Computed properties of CoNiCu3Al5 (Cm)

This crystal was derived from IrNiCu3Al5 (Cm; itself made from AlCu by substitution) by replacing Ir by Co.

How was it computed?
The geometry is from r2SCAN (VASP, 500 eV cutoff) under symmetry constraints. Values from the machine-learned potential PET-OMat-S follow a separate relaxation.

Computing times, on virtual CPUs of a shared Intel Xeon server
Method | k-points | One run
r2SCAN (VASP) | 8×8×8 | 3.9 min on 12 CPUs
MS-PBEl (VASP) | 8×8×8 | 5.8 min on 8 CPUs
PET-OMat-S | n/a | under 1 s on 1 CPU
One run is the wall time to compute the 10-atom cell from scratch, at fixed geometry with those k-points, plus any analysis of its bands, orbitals and charges, which differs between methods.

The properties listed below are for a state with no moment on Co or Ni. The density of states is a broadened average over interpolated bands, and can be 20% or more from the value at the Fermi level itself.

Where are the atoms?
The crystal is monoclinic (Cm). Its primitive cell in POSCAR format:
CoNiCu3Al5
1.0
0 -3.9965 0
5.9308 1.9982 -0.0224
2.37 1.9982 5.5264
Al Ni Cu Co
5 1 3 1
Direct
0.5064 0.4887 0.5241
0.1589 0.4659 0.8519
0.8499 0.5674 0.1325
0.371 0.9597 0.7823
0.6196 0.0071 0.2321
0.0039 0.0159 0.992
0.2606 0.232 0.2892
0.103 0.7684 0.4377
0.8881 0.229 0.5473
0.7385 0.766 0.7109

What is known of its stability?
At 0 K, PET-OMat-S finds no imaginary vibration in a supercell of 80 atoms.

What does the calculation predict?
Formation energy (eV/atom): r2SCAN gives −0.342, PET-OMat-S gives −0.345
Volume per atom (Å³): r2SCAN gives 13.12, PET-OMat-S gives 13.44
Bulk modulus (GPa): PET-OMat-S gives 127
Density of states at E_F (states/eV per atom): r2SCAN gives 0.34

It has no band gap in r2SCAN.